Relaxed structures: Sc2Mn3Al

In Sc2Mn3Al, a fraction x of the Mn atoms was replaced by Co. Every composition used one cell of 6 atoms with 3 of these sites, and the atoms and the lattice relaxed.

Sc2Co3Al (R-3m), relaxed in PBEsol (Quantum ESPRESSO):
{"group": "R-3m", "cell": {"a": 4.997, "c": 11.398}, "sites": [["Al", "3a", 0, 0, 0], ["Co", "9d", 0, 0.5, 0.5], ["Sc", "6c", 0, 0, 0.3747]]}
